Relaxed structures: CdCN2

Shear strain was applied to CdCN2 between [11-20] and [1-100]. The strain is the decrease of the right angle between them, in hundredths of a radian. Only the atoms relaxed in the strained cells.

CdCN2 (R-3m), +1.2% shear strain between [11-20] and [1-100], relaxed in r2SCAN (our DFT code):
{"group": "P-1", "cell": {"a": 3.529, "b": 3.547, "c": 5.26, "alpha": 70.44, "beta": 70.47, "gamma": 60.52}, "sites": [["C", "1h", 0.5, 0.5, 0.5], ["Cd", "1a", 0, 0, 0], ["N", "2i", 0.4156, 0.4166, 0.7532]]}

CdCN2 (R-3m), +1.2% shear strain between [11-20] and [1-100], relaxed in PBEsol (VASP):
{"group": "P-1", "cell": {"a": 3.517, "b": 3.535, "c": 5.253, "alpha": 70.48, "beta": 70.51, "gamma": 60.52}, "sites": [["C", "1h", 0.5, 0.5, 0.5], ["Cd", "1a", 0, 0, 0], ["N", "2i", 0.415, 0.4159, 0.755]]}

CdCN2 (R-3m), +1.2% shear strain between [11-20] and [1-100], relaxed in LDA (our DFT code):
{"group": "P-1", "cell": {"a": 3.448, "b": 3.466, "c": 5.205, "alpha": 70.69, "beta": 70.72, "gamma": 60.52}, "sites": [["C", "1h", 0.5, 0.5, 0.5], ["Cd", "1a", 0, 0, 0], ["N", "2i", 0.415, 0.4161, 0.7551]]}

CdCN2 (R-3m), +1.2% shear strain between [11-20] and [1-100], relaxed in r2SCAN+D3(BJ) (our DFT code):
{"group": "P-1", "cell": {"a": 3.509, "b": 3.527, "c": 5.255, "alpha": 70.53, "beta": 70.57, "gamma": 60.52}, "sites": [["C", "1h", 0.5, 0.5, 0.5], ["Cd", "1a", 0, 0, 0], ["N", "2i", 0.4157, 0.4169, 0.753]]}

CdCN2 (R-3m), +1.2% shear strain between [11-20] and [1-100], relaxed in HSE06 (our DFT code):
{"group": "P-1", "cell": {"a": 3.551, "b": 3.57, "c": 5.248, "alpha": 70.26, "beta": 70.3, "gamma": 60.52}, "sites": [["C", "1h", 0.5, 0.5, 0.5], ["Cd", "1a", 0, 0, 0], ["N", "2i", 0.4156, 0.416, 0.7532]]}

CdCN2 (R-3m), +2.4% shear strain between [11-20] and [1-100], relaxed in r2SCAN (our DFT code):
{"group": "P-1", "cell": {"a": 3.511, "b": 3.548, "c": 5.256, "alpha": 70.56, "beta": 70.63, "gamma": 61.03}, "sites": [["C", "1h", 0.5, 0.5, 0.5], ["Cd", "1a", 0, 0, 0], ["N", "2i", 0.4157, 0.4175, 0.7532]]}

CdCN2 (R-3m), +2.4% shear strain between [11-20] and [1-100], relaxed in PBEsol (VASP):
{"group": "P-1", "cell": {"a": 3.499, "b": 3.536, "c": 5.249, "alpha": 70.6, "beta": 70.67, "gamma": 61.03}, "sites": [["C", "1h", 0.5, 0.5, 0.5], ["Cd", "1a", 0, 0, 0], ["N", "2i", 0.415, 0.4168, 0.755]]}

CdCN2 (R-3m), +2.4% shear strain between [11-20] and [1-100], relaxed in LDA (our DFT code):
{"group": "P-1", "cell": {"a": 3.43, "b": 3.466, "c": 5.201, "alpha": 70.81, "beta": 70.89, "gamma": 61.03}, "sites": [["C", "1h", 0.5, 0.5, 0.5], ["Cd", "1a", 0, 0, 0], ["N", "2i", 0.415, 0.4172, 0.7551]]}

CdCN2 (R-3m), +2.4% shear strain between [11-20] and [1-100], relaxed in r2SCAN+D3(BJ) (our DFT code):
{"group": "P-1", "cell": {"a": 3.49, "b": 3.527, "c": 5.251, "alpha": 70.66, "beta": 70.73, "gamma": 61.03}, "sites": [["C", "1h", 0.5, 0.5, 0.5], ["Cd", "1a", 0, 0, 0], ["N", "2i", 0.4157, 0.4181, 0.753]]}

CdCN2 (R-3m), +2.4% shear strain between [11-20] and [1-100], relaxed in HSE06 (our DFT code):
{"group": "P-1", "cell": {"a": 3.533, "b": 3.57, "c": 5.244, "alpha": 70.39, "beta": 70.46, "gamma": 61.03}, "sites": [["C", "1h", 0.5, 0.5, 0.5], ["Cd", "1a", 0, 0, 0], ["N", "2i", 0.4157, 0.4164, 0.7532]]}

CdCN2 (R-3m), +3.6% shear strain between [11-20] and [1-100], relaxed in r2SCAN (our DFT code):
{"group": "P-1", "cell": {"a": 3.492, "b": 3.548, "c": 5.252, "alpha": 70.68, "beta": 70.8, "gamma": 61.56}, "sites": [["C", "1h", 0.5, 0.5, 0.5], ["Cd", "1a", 0, 0, 0], ["N", "2i", 0.4158, 0.4184, 0.7531]]}

CdCN2 (R-3m), +3.6% shear strain between [11-20] and [1-100], relaxed in PBEsol (VASP):
{"group": "P-1", "cell": {"a": 3.48, "b": 3.536, "c": 5.245, "alpha": 70.73, "beta": 70.84, "gamma": 61.56}, "sites": [["C", "1h", 0.5, 0.5, 0.5], ["Cd", "1a", 0, 0, 0], ["N", "2i", 0.4151, 0.4178, 0.755]]}

CdCN2 (R-3m), +3.6% shear strain between [11-20] and [1-100], relaxed in LDA (our DFT code):
{"group": "P-1", "cell": {"a": 3.412, "b": 3.467, "c": 5.197, "alpha": 70.94, "beta": 71.05, "gamma": 61.56}, "sites": [["C", "1h", 0.5, 0.5, 0.5], ["Cd", "1a", 0, 0, 0], ["N", "2i", 0.4151, 0.4184, 0.7551]]}

CdCN2 (R-3m), +3.6% shear strain between [11-20] and [1-100], relaxed in r2SCAN+D3(BJ) (our DFT code):
{"group": "P-1", "cell": {"a": 3.472, "b": 3.527, "c": 5.247, "alpha": 70.78, "beta": 70.89, "gamma": 61.56}, "sites": [["C", "1h", 0.5, 0.5, 0.5], ["Cd", "1a", 0, 0, 0], ["N", "2i", 0.4158, 0.4193, 0.753]]}

CdCN2 (R-3m), +3.6% shear strain between [11-20] and [1-100], relaxed in HSE06 (our DFT code):
{"group": "P-1", "cell": {"a": 3.514, "b": 3.57, "c": 5.24, "alpha": 70.51, "beta": 70.63, "gamma": 61.56}, "sites": [["C", "1h", 0.5, 0.5, 0.5], ["Cd", "1a", 0, 0, 0], ["N", "2i", 0.4158, 0.4166, 0.7532]]}
